Computed properties of LaDyCo4B2C2 (Amm2)

This crystal was modelled from DyCo2B2 (I4/mmm) by replacing 50% of the B by C in an ordered pattern, then making a 1 + 1 superlattice of Dy and La (110) planes.

The geometry is from PBEsol (our DFT code, 420 eV cutoff) under symmetry constraints. Single-point runs followed with the hybrid HSE06 (our DFT code).

Computing times, on virtual CPUs of a shared AMD EPYC server
Method | k-points | One run
PBEsol (our DFT code) | 7×7×7 | 50 s on 8 CPUs
r2SCAN (VASP) | 7×7×7 | not given
r2SCAN+SOC (VASP) | 7×7×7 | not given
HSE12 (our DFT code) | 7×7×7 | 19 min on 16 CPUs
HSE06 (our DFT code) | 7×7×7 | 14 min on 16 CPUs
One run is the wall time to compute the 10-atom cell from scratch, at fixed geometry with those k-points, plus any analysis of its bands, orbitals and charges, which differs between methods.

The formation energy's elemental references include diamond-cubic C. PBEsol: Without U the 4f levels lie too near the Fermi level. HSE06: An open 4f shell can settle in one of several states, which need not be the lowest. HSE06 tends to make a metal's bands too wide and its moments too large, so a GGA is often nearer to measurement. The density of states is a broadened average over interpolated bands, and can be 20% or more from the value at the Fermi level itself. Bulk LaDyCo4B2C2 (1 + 1 superlattice) was computed with parallel spins. At its relaxed geometry under PBEsol, the lower of two antiparallel starts ends about 15 meV per magnetic atom lower, so the moment, gap and stability given are not the ground state's.

Method | Formation energy (eV/atom) | Spin moment per atom (μB) | Volume per atom (Å³) | Density of states within 0.4 eV of E_F (states/eV per atom)
PBEsol | −0.410 | 0.47 | 11.78 | 0.83
HSE06 | n/a | 0.52 | n/a | 0.26

It has no band gap in PBEsol, and the states at the Fermi level are mainly Dy f and Co d. It has none in HSE12 or HSE06 either.

At 0 K, the machine-learned potential SevenNet-l3i5 finds no imaginary vibration in a supercell of 80 atoms.

data_LaDyCo4B2C2
_symmetry_space_group_name_H-M 'Amm2'
_symmetry_Int_Tables_number 38
_cell_length_a 4.84
_cell_length_b 4.84
_cell_length_c 10.054
_cell_angle_alpha 90
_cell_angle_beta 90
_cell_angle_gamma 90
loop_
_atom_site_label
_atom_site_fract_x
_atom_site_fract_y
_atom_site_fract_z
C1 0 0 0.6608
C2 0.5 0 0.1596
B1 0 0 0.3446
B2 0.5 0 0.8454
Co1 0.2514 0.2502 0.246
La1 0 0 0.0033
Dy1 0.5 0 0.5021